Relaxed structures: Rh2O3

Films of Rh2O3 with (100) faces were cut to different thicknesses. Each has the bulk's composition, and bare surfaces. The in-plane lattice was held at the bulk's, and all atoms relaxed.

Rh2O3 (Pbcn), relaxed in HSE06:
{"group": "Pbcn", "cell": {"a": 7.222, "b": 5.146, "c": 5.367}, "sites": [["O", "4c", 0, 0.4482, 0.75], ["O", "8d", 0.1509, 0.1058, 0.387], ["Rh", "8d", 0.1046, 0.2495, 0.0319]]}

The (100) surface of Rh2O3 (Pbcn), 3.6 Å film, relaxed in HSE06:
10
Lattice="5.143 0 0 0 5.3687 0 0 0 15.1876" pbc="T T F"
O 3.106 0.628 6.547
O 2.037 3.312 6.547
Rh 3.818 2.468 6.886
Rh 1.325 5.153 6.886
O 0.272 1.342 7.594
O 4.871 4.027 7.594
Rh 3.818 0.216 8.302
Rh 1.325 2.9 8.302
O 3.106 2.057 8.641
O 2.037 4.741 8.641

The (100) surface of Rh2O3 (Pbcn), 3.6 Å film, relaxed in PBEsol:
10
Lattice="5.1635 0 0 0 5.3494 0 0 0 15.1876" pbc="T T F"
O 3.091 0.651 6.508
O 2.072 3.325 6.508
Rh 3.82 2.468 6.879
Rh 1.343 5.143 6.879
O 0.279 1.337 7.594
O 4.884 4.012 7.594
Rh 3.82 0.207 8.309
Rh 1.343 2.881 8.309
O 3.091 2.024 8.679
O 2.072 4.699 8.679

The (100) surface of Rh2O3 (Pbcn), 3.6 Å film, relaxed in r2SCAN:
10
Lattice="5.1846 0 0 0 5.3888 0 0 0 15.1876" pbc="T T F"
O 3.125 0.637 6.527
O 2.06 3.332 6.527
Rh 3.843 2.486 6.876
Rh 1.341 5.181 6.876
O 0.276 1.347 7.594
O 4.909 4.042 7.594
Rh 3.843 0.208 8.312
Rh 1.341 2.903 8.312
O 3.125 2.057 8.66
O 2.06 4.752 8.66

The (100) surface of Rh2O3 (Pbcn), 7.2 Å film, relaxed in HSE06:
20
Lattice="5.143 0 0 0 5.3687 0 0 0 18.8004" pbc="T T F"
O 3.107 0.643 6.542
O 2.036 3.328 6.542
Rh 3.786 2.466 6.887
Rh 1.357 5.15 6.887
O 0.266 1.334 7.555
O 4.877 4.018 7.555
Rh 3.87 0.178 8.331
Rh 1.273 2.862 8.331
O 3.109 2.09 8.682
O 2.034 4.775 8.682
O 0.538 2.09 10.119
O 4.605 4.775 10.119
Rh 1.298 0.178 10.469
Rh 3.845 2.862 10.469
O 2.838 1.334 11.246
O 2.305 4.018 11.246
Rh 1.215 2.466 11.914
Rh 3.928 5.15 11.914
O 0.535 0.643 12.259
O 4.608 3.328 12.259

The (100) surface of Rh2O3 (Pbcn), 7.2 Å film, relaxed in PBEsol:
20
Lattice="5.1635 0 0 0 5.3494 0 0 0 18.8004" pbc="T T F"
O 3.117 0.647 6.533
O 2.046 3.322 6.533
Rh 3.792 2.465 6.869
Rh 1.372 5.14 6.869
O 0.26 1.323 7.529
O 4.904 3.998 7.529
Rh 3.891 0.167 8.346
Rh 1.272 2.842 8.346
O 3.118 2.084 8.726
O 2.046 4.759 8.726
O 0.536 2.084 10.074
O 4.627 4.759 10.074
Rh 1.31 0.167 10.454
Rh 3.854 2.842 10.454
O 2.842 1.323 11.271
O 2.322 3.998 11.271
Rh 1.21 2.465 11.931
Rh 3.954 5.14 11.931
O 0.536 0.647 12.268
O 4.628 3.322 12.268

The (100) surface of Rh2O3 (Pbcn), 7.2 Å film, relaxed in r2SCAN:
20
Lattice="5.1846 0 0 0 5.3888 0 0 0 18.8004" pbc="T T F"
O 3.135 0.647 6.523
O 2.05 3.341 6.523
Rh 3.808 2.482 6.866
Rh 1.376 5.177 6.866
O 0.266 1.336 7.537
O 4.919 4.031 7.537
Rh 3.906 0.172 8.338
Rh 1.279 2.866 8.338
O 3.131 2.099 8.701
O 2.054 4.794 8.701
O 0.538 2.099 10.099
O 4.646 4.794 10.099
Rh 1.314 0.172 10.462
Rh 3.871 2.866 10.462
O 2.858 1.336 11.264
O 2.326 4.031 11.264
Rh 1.216 2.482 11.934
Rh 3.969 5.177 11.934
O 0.542 0.647 12.278
O 4.642 3.341 12.278

The (100) surface of Rh2O3 (Pbcn), 10.8 Å film, relaxed in HSE06:
30
Lattice="5.143 0 0 0 5.3687 0 0 0 22.4133" pbc="T T F"
O 3.101 0.646 6.546
O 2.042 3.33 6.546
Rh 3.785 2.464 6.888
Rh 1.358 5.148 6.888
O 0.266 1.328 7.548
O 4.877 4.012 7.548
Rh 3.875 0.169 8.333
Rh 1.268 2.853 8.333
O 3.125 2.097 8.688
O 2.018 4.782 8.688
O 0.534 2.07 10.12
O 4.609 4.754 10.12
Rh 1.277 0.177 10.456
Rh 3.866 2.861 10.456
O 2.838 1.342 11.207
O 2.305 4.027 11.207
Rh 1.277 2.507 11.957
Rh 3.866 5.192 11.957
O 0.534 0.614 12.293
O 4.609 3.299 12.293
O 3.125 0.587 13.725
O 2.018 3.271 13.725
Rh 3.875 2.516 14.08
Rh 1.268 5.2 14.08
O 0.266 1.356 14.865
O 4.877 4.041 14.865
Rh 3.785 0.221 15.526
Rh 1.358 2.905 15.526
O 3.101 2.039 15.867
O 2.042 4.723 15.867

The (100) surface of Rh2O3 (Pbcn), 10.8 Å film, relaxed in PBEsol:
30
Lattice="5.1635 0 0 0 5.3494 0 0 0 22.4133" pbc="T T F"
O 3.113 0.664 6.537
O 2.051 3.338 6.537
Rh 3.794 2.48 6.865
Rh 1.37 5.154 6.865
O 0.258 1.331 7.527
O 4.905 4.005 7.527
Rh 3.895 0.17 8.343
Rh 1.268 2.845 8.343
O 3.136 2.101 8.713
O 2.027 4.776 8.713
O 0.542 2.071 10.102
O 4.622 4.745 10.102
Rh 1.284 0.171 10.434
Rh 3.879 2.845 10.434
O 2.839 1.337 11.207
O 2.324 4.012 11.207
Rh 1.284 2.504 11.98
Rh 3.879 5.179 11.98
O 0.542 0.604 12.311
O 4.622 3.279 12.311
O 3.136 0.573 13.7
O 2.027 3.248 13.7
Rh 3.895 2.505 14.07
Rh 1.268 5.179 14.07
O 0.258 1.344 14.886
O 4.905 4.019 14.886
Rh 3.794 0.195 15.548
Rh 1.37 2.87 15.548
O 3.113 2.011 15.877
O 2.051 4.686 15.877

The (100) surface of Rh2O3 (Pbcn), 10.8 Å film, relaxed in r2SCAN:
30
Lattice="5.1846 0 0 0 5.3888 0 0 0 22.4133" pbc="T T F"
O 3.129 0.653 6.514
O 2.056 3.348 6.514
Rh 3.808 2.485 6.852
Rh 1.376 5.179 6.852
O 0.265 1.334 7.52
O 4.919 4.028 7.52
Rh 3.911 0.167 8.326
Rh 1.274 2.862 8.326
O 3.148 2.111 8.689
O 2.037 4.806 8.689
O 0.54 2.082 10.105
O 4.645 4.777 10.105
Rh 1.288 0.173 10.438
Rh 3.896 2.867 10.438
O 2.857 1.347 11.207
O 2.328 4.042 11.207
Rh 1.288 2.521 11.975
Rh 3.896 5.216 11.975
O 0.54 0.612 12.309
O 4.645 3.307 12.309
O 3.148 0.583 13.724
O 2.037 3.278 13.724
Rh 3.911 2.527 14.088
Rh 1.274 5.222 14.088
O 0.265 1.36 14.893
O 4.919 4.055 14.893
Rh 3.808 0.21 15.561
Rh 1.376 2.904 15.561
O 3.129 2.041 15.899
O 2.056 4.736 15.899

The (100) surface of Rh2O3 (Pbcn), 14.5 Å film, relaxed in HSE06:
40
Lattice="5.143 0 0 0 5.3687 0 0 0 26.0261" pbc="T T F"
O 3.101 0.646 6.548
O 2.042 3.33 6.548
Rh 3.785 2.464 6.888
Rh 1.358 5.148 6.888
O 0.266 1.328 7.549
O 4.877 4.013 7.549
Rh 3.876 0.169 8.335
Rh 1.267 2.853 8.335
O 3.126 2.099 8.688
O 2.017 4.784 8.688
O 0.531 2.069 10.122
O 4.612 4.753 10.122
Rh 1.277 0.179 10.455
Rh 3.866 2.863 10.455
O 2.838 1.347 11.202
O 2.305 4.031 11.202
Rh 1.282 2.515 11.96
Rh 3.861 5.199 11.96
O 0.547 0.607 12.299
O 4.596 3.291 12.299
O 3.119 0.607 13.727
O 2.024 3.291 13.727
Rh 3.854 2.515 14.066
Rh 1.289 5.199 14.066
O 0.266 1.347 14.824
O 4.877 4.031 14.824
Rh 3.848 0.179 15.571
Rh 1.295 2.863 15.571
O 3.102 2.069 15.904
O 2.041 4.753 15.904
O 0.554 2.099 17.338
O 4.589 4.784 17.338
Rh 1.305 0.169 17.692
Rh 3.838 2.853 17.692
O 2.837 1.328 18.477
O 2.306 4.013 18.477
Rh 1.214 2.464 19.138
Rh 3.929 5.148 19.138
O 0.53 0.646 19.479
O 4.613 3.33 19.479

The (100) surface of Rh2O3 (Pbcn), 14.5 Å film, relaxed in PBEsol:
40
Lattice="5.1635 0 0 0 5.3494 0 0 0 26.0261" pbc="T T F"
O 3.113 0.655 6.535
O 2.05 3.33 6.535
Rh 3.794 2.471 6.863
Rh 1.37 5.146 6.863
O 0.258 1.323 7.527
O 4.905 3.997 7.527
Rh 3.896 0.163 8.343
Rh 1.268 2.837 8.343
O 3.136 2.095 8.711
O 2.027 4.769 8.711
O 0.537 2.061 10.104
O 4.626 4.736 10.104
Rh 1.286 0.165 10.43
Rh 3.877 2.84 10.43
O 2.839 1.337 11.203
O 2.325 4.012 11.203
Rh 1.287 2.508 11.977
Rh 3.876 5.182 11.977
O 0.556 0.595 12.305
O 4.607 3.27 12.305
O 3.138 0.595 13.721
O 2.026 3.27 13.721
Rh 3.869 2.508 14.049
Rh 1.294 5.182 14.049
O 0.257 1.337 14.823
O 4.907 4.012 14.823
Rh 3.868 0.165 15.596
Rh 1.295 2.84 15.596
O 3.119 2.061 15.922
O 2.045 4.736 15.922
O 0.555 2.095 17.315
O 4.609 4.769 17.315
Rh 1.314 0.163 17.683
Rh 3.849 2.837 17.683
O 2.84 1.323 18.499
O 2.323 3.997 18.499
Rh 1.212 2.471 19.163
Rh 3.952 5.146 19.163
O 0.531 0.655 19.491
O 4.632 3.33 19.491

The (100) surface of Rh2O3 (Pbcn), 14.5 Å film, relaxed in r2SCAN:
40
Lattice="5.1846 0 0 0 5.3888 0 0 0 26.0261" pbc="T T F"
O 3.129 0.65 6.504
O 2.055 3.345 6.504
Rh 3.808 2.482 6.842
Rh 1.376 5.177 6.842
O 0.265 1.331 7.51
O 4.919 4.026 7.51
Rh 3.912 0.165 8.316
Rh 1.273 2.859 8.316
O 3.149 2.11 8.677
O 2.035 4.804 8.677
O 0.536 2.078 10.096
O 4.649 4.772 10.096
Rh 1.289 0.172 10.425
Rh 3.895 2.867 10.425
O 2.857 1.351 11.192
O 2.328 4.045 11.192
Rh 1.293 2.528 11.965
Rh 3.892 5.223 11.965
O 0.554 0.605 12.299
O 4.63 3.3 12.299
O 3.147 0.605 13.727
O 2.038 3.3 13.727
Rh 3.885 2.528 14.061
Rh 1.3 5.223 14.061
O 0.264 1.351 14.834
O 4.92 4.045 14.834
Rh 3.882 0.172 15.601
Rh 1.303 2.867 15.601
O 3.128 2.078 15.93
O 2.057 4.772 15.93
O 0.557 2.11 17.349
O 4.628 4.804 17.349
Rh 1.32 0.165 17.71
Rh 3.865 2.859 17.71
O 2.858 1.331 18.516
O 2.327 4.026 18.516
Rh 1.216 2.482 19.184
Rh 3.969 5.177 19.184
O 0.537 0.65 19.522
O 4.648 3.345 19.522
